Relaxed structures: HgP2

A uniaxial stress strained HgP2 along [001]. Positive strain is tensile. The atoms and the rest of the lattice relaxed, so that the only stress is the imposed one.

HgP2 (Pna21), relaxed in r2SCAN+D4+SOC (our DFT code):
{"group": "Pna2_1", "cell": {"a": 9.789, "b": 5.389, "c": 5.118}, "sites": [["Hg", "4a", 0.1578, 0.8932, 0.9973], ["P", "4a", 0.0075, 0.269, 0.8431], ["P", "4a", 0.1206, 0.5639, 0.6503]]}

HgP2 (Pna21), relaxed in optB88-vdW (SIESTA):
{"group": "Pna2_1", "cell": {"a": 9.916, "b": 5.454, "c": 5.176}, "sites": [["Hg", "4a", 0.1593, 0.8916, 0.9977], ["P", "4a", 0.0084, 0.2653, 0.8418], ["P", "4a", 0.1212, 0.5655, 0.6512]]}

HgP2 (Pna21), -1.5% uniaxial strain along [001], relaxed in r2SCAN (our DFT code):
{"group": "Pna2_1", "cell": {"a": 9.906, "b": 5.475, "c": 5.075}, "sites": [["Hg", "4a", 0.1587, 0.8901, 0.9988], ["P", "4a", 0.0094, 0.2706, 0.844], ["P", "4a", 0.1197, 0.5618, 0.6479]]}

HgP2 (Pna21), -1.5% uniaxial strain along [001], relaxed in PBEsol (our DFT code):
{"group": "Pna2_1", "cell": {"a": 9.84, "b": 5.419, "c": 5.044}, "sites": [["Hg", "4a", 0.1568, 0.8941, 0.9982], ["P", "4a", 0.009, 0.2685, 0.8432], ["P", "4a", 0.1214, 0.5636, 0.6494]]}

HgP2 (Pna21), -1.5% uniaxial strain along [001], relaxed in r2SCAN+D4+SOC (our DFT code):
{"group": "Pna2_1", "cell": {"a": 9.825, "b": 5.419, "c": 5.041}, "sites": [["Hg", "4a", 0.1579, 0.8932, 0.9976], ["P", "4a", 0.0087, 0.269, 0.8436], ["P", "4a", 0.1209, 0.563, 0.6495]]}

HgP2 (Pna21), -1.5% uniaxial strain along [001], relaxed in optB88-vdW (SIESTA):
{"group": "Pna2_1", "cell": {"a": 9.957, "b": 5.489, "c": 5.098}, "sites": [["Hg", "4a", 0.1593, 0.8919, 0.9979], ["P", "4a", 0.0097, 0.2655, 0.8424], ["P", "4a", 0.1215, 0.5645, 0.6504]]}

HgP2 (Pna21), -0.75% uniaxial strain along [001], relaxed in r2SCAN (our DFT code):
{"group": "Pna2_1", "cell": {"a": 9.888, "b": 5.459, "c": 5.113}, "sites": [["Hg", "4a", 0.1586, 0.8903, 0.9986], ["P", "4a", 0.0088, 0.2706, 0.8437], ["P", "4a", 0.1195, 0.5622, 0.6484]]}

HgP2 (Pna21), -0.75% uniaxial strain along [001], relaxed in PBEsol (our DFT code):
{"group": "Pna2_1", "cell": {"a": 9.82, "b": 5.405, "c": 5.083}, "sites": [["Hg", "4a", 0.1567, 0.8941, 0.998], ["P", "4a", 0.0084, 0.2686, 0.8429], ["P", "4a", 0.1213, 0.5641, 0.6498]]}

HgP2 (Pna21), -0.75% uniaxial strain along [001], relaxed in r2SCAN+D4+SOC (our DFT code):
{"group": "Pna2_1", "cell": {"a": 9.806, "b": 5.404, "c": 5.08}, "sites": [["Hg", "4a", 0.1578, 0.8932, 0.9975], ["P", "4a", 0.0081, 0.269, 0.8433], ["P", "4a", 0.1208, 0.5634, 0.6499]]}

HgP2 (Pna21), -0.75% uniaxial strain along [001], relaxed in optB88-vdW (SIESTA):
{"group": "Pna2_1", "cell": {"a": 9.936, "b": 5.472, "c": 5.137}, "sites": [["Hg", "4a", 0.1593, 0.8918, 0.9978], ["P", "4a", 0.0091, 0.2654, 0.8421], ["P", "4a", 0.1214, 0.5651, 0.6508]]}

HgP2 (Pna21), +0.75% uniaxial strain along [001], relaxed in r2SCAN (our DFT code):
{"group": "Pna2_1", "cell": {"a": 9.85, "b": 5.43, "c": 5.191}, "sites": [["Hg", "4a", 0.1583, 0.8907, 0.9981], ["P", "4a", 0.0076, 0.2708, 0.8433], ["P", "4a", 0.1192, 0.5631, 0.6493]]}

HgP2 (Pna21), +0.75% uniaxial strain along [001], relaxed in PBEsol (our DFT code):
{"group": "Pna2_1", "cell": {"a": 9.782, "b": 5.377, "c": 5.16}, "sites": [["Hg", "4a", 0.1565, 0.8941, 0.9976], ["P", "4a", 0.0072, 0.2687, 0.8425], ["P", "4a", 0.121, 0.5649, 0.6506]]}

HgP2 (Pna21), +0.75% uniaxial strain along [001], relaxed in r2SCAN+D4+SOC (our DFT code):
{"group": "Pna2_1", "cell": {"a": 9.768, "b": 5.376, "c": 5.156}, "sites": [["Hg", "4a", 0.1576, 0.8933, 0.997], ["P", "4a", 0.0069, 0.2691, 0.8429], ["P", "4a", 0.1205, 0.5643, 0.6508]]}

HgP2 (Pna21), +0.75% uniaxial strain along [001], relaxed in optB88-vdW (SIESTA):
{"group": "Pna2_1", "cell": {"a": 9.897, "b": 5.438, "c": 5.215}, "sites": [["Hg", "4a", 0.1592, 0.8914, 0.9976], ["P", "4a", 0.0078, 0.2653, 0.8416], ["P", "4a", 0.1211, 0.5659, 0.6515]]}

HgP2 (Pna21), +1.5% uniaxial strain along [001], relaxed in r2SCAN (our DFT code):
{"group": "Pna2_1", "cell": {"a": 9.834, "b": 5.415, "c": 5.229}, "sites": [["Hg", "4a", 0.1583, 0.8906, 0.9979], ["P", "4a", 0.007, 0.2708, 0.8431], ["P", "4a", 0.1191, 0.5635, 0.6497]]}

HgP2 (Pna21), +1.5% uniaxial strain along [001], relaxed in PBEsol (our DFT code):
{"group": "Pna2_1", "cell": {"a": 9.764, "b": 5.363, "c": 5.198}, "sites": [["Hg", "4a", 0.1564, 0.8939, 0.9974], ["P", "4a", 0.0066, 0.2688, 0.8423], ["P", "4a", 0.1208, 0.5652, 0.6509]]}

HgP2 (Pna21), +1.5% uniaxial strain along [001], relaxed in r2SCAN+D4+SOC (our DFT code):
{"group": "Pna2_1", "cell": {"a": 9.753, "b": 5.36, "c": 5.195}, "sites": [["Hg", "4a", 0.1576, 0.8933, 0.997], ["P", "4a", 0.0063, 0.2691, 0.8426], ["P", "4a", 0.1203, 0.5647, 0.6511]]}

HgP2 (Pna21), +1.5% uniaxial strain along [001], relaxed in optB88-vdW (SIESTA):
{"group": "Pna2_1", "cell": {"a": 9.877, "b": 5.422, "c": 5.253}, "sites": [["Hg", "4a", 0.1592, 0.8906, 0.9974], ["P", "4a", 0.0073, 0.2651, 0.8415], ["P", "4a", 0.121, 0.5662, 0.6518]]}

HgP2 (Pna21), +1.5% uniaxial strain along [001], other dimensions held, relaxed in r2SCAN (our DFT code):
{"group": "Pna2_1", "cell": {"a": 9.868, "b": 5.444, "c": 5.229}, "sites": [["Hg", "4a", 0.1581, 0.8902, 0.9984], ["P", "4a", 0.0074, 0.2716, 0.843], ["P", "4a", 0.119, 0.5632, 0.6493]]}

HgP2 (Pna21), +1.5% uniaxial strain along [001], other dimensions held, relaxed in PBEsol (our DFT code):
{"group": "Pna2_1", "cell": {"a": 9.801, "b": 5.391, "c": 5.198}, "sites": [["Hg", "4a", 0.1561, 0.8939, 0.9978], ["P", "4a", 0.0069, 0.2695, 0.8423], ["P", "4a", 0.1208, 0.565, 0.6506]]}

HgP2 (Pna21), +1.5% uniaxial strain along [001], other dimensions held, relaxed in r2SCAN+D4+SOC (our DFT code):
{"group": "Pna2_1", "cell": {"a": 9.789, "b": 5.389, "c": 5.195}, "sites": [["Hg", "4a", 0.1574, 0.8931, 0.9973], ["P", "4a", 0.0067, 0.2698, 0.8426], ["P", "4a", 0.1203, 0.5644, 0.6507]]}

HgP2 (Pna21), +1.5% uniaxial strain along [001], other dimensions held, relaxed in optB88-vdW (SIESTA):
{"group": "Pna2_1", "cell": {"a": 9.915, "b": 5.454, "c": 5.253}, "sites": [["Hg", "4a", 0.1588, 0.8909, 0.9978], ["P", "4a", 0.0077, 0.266, 0.8414], ["P", "4a", 0.1211, 0.5661, 0.6515]]}
